Computed properties of Yb3GdCu8 (P-4m2)

Yb3GdCu8 was built from YbPt2 (Fd-3m) by replacing Pt by Cu, then replacing 25% of the Yb by Gd in an ordered pattern.

How was it computed?
We optimised the atoms and lattice with plane-wave PBEsol in VASP, keeping the symmetry. For comparison we relaxed it with the machine-learned potential MACE-MPA-0 and r2SCAN (VASP).

Computing times, on virtual CPUs of a shared Intel Xeon server
Method | k-points | One run
PBEsol (VASP) | 7×7×5 | 4.7 min on 16 CPUs
r2SCAN (VASP) | 7×7×5 | 8.4 min on 16 CPUs
TM (VASP) | 7×7×5 | 37 min on 12 CPUs
MACE-MPA-0 | n/a | under 1 s on 1 CPU
One run is the wall time to compute the 12-atom cell from scratch, at fixed geometry with those k-points, plus any analysis of its bands, orbitals and charges, which differs between methods.

PBEsol: The 4f electrons are frozen in the core as in Yb2+, so there are no 4f levels or moments; without U the 4f levels lie too near the Fermi level. r2SCAN: The 4f electrons are frozen in the core as in Yb2+, so there are no 4f levels or moments; without U the 4f levels lie too near the Fermi level. PBEsol (VASP): With the Yb_2 pseudopotential, volumes can be far from those in all-electron runs with the same functional: YbO's is 5% smaller and YbF2's over 10% smaller, while YbS's is 4% larger. r2SCAN (VASP): With the Yb_2 pseudopotential, volumes can be far from those in all-electron runs with the same functional: YbO's is 5% smaller and YbF2's over 10% smaller, while YbS's is 4% larger. The spins were started parallel, and another order may lie lower. The k-mesh alone changes the proportions of a cell here by 5.5%, so axial ratios and single lattice constants are uncertain by about that much.

What does the calculation predict?
Property | PBEsol | MACE-MPA-0 | r2SCAN
Formation energy (eV/atom) | −0.233 | −0.244 | −0.228
Spin moment per atom (μB) | 0.60 | n/a | 0.63
Volume per atom (Å³) | 15.70 | 16.86 | 16.16
Bulk modulus (GPa) | n/a | 71 | n/a

It has no band gap in PBEsol.

What is known of its stability?
At 0 K, MACE-MPA-0 finds no imaginary vibration in a supercell of 48 atoms. Its PBEsol energy of mixing from YbCu2 and GdCu2 in the Fd-3m structure is −3 meV/atom.

Where are the atoms?
The crystal is tetragonal, P-4m2 (No. 115), with a = 5.125 Å, c = 7.174 Å. Its sites are Gd 1a (0, 0, 0); Yb 1c (1/2, 1/2, 1/2), 2g (1/2, 0, 0.253); Cu 4j (0, 0.249, 0.375), 4k (0.251, 1/2, 0.124).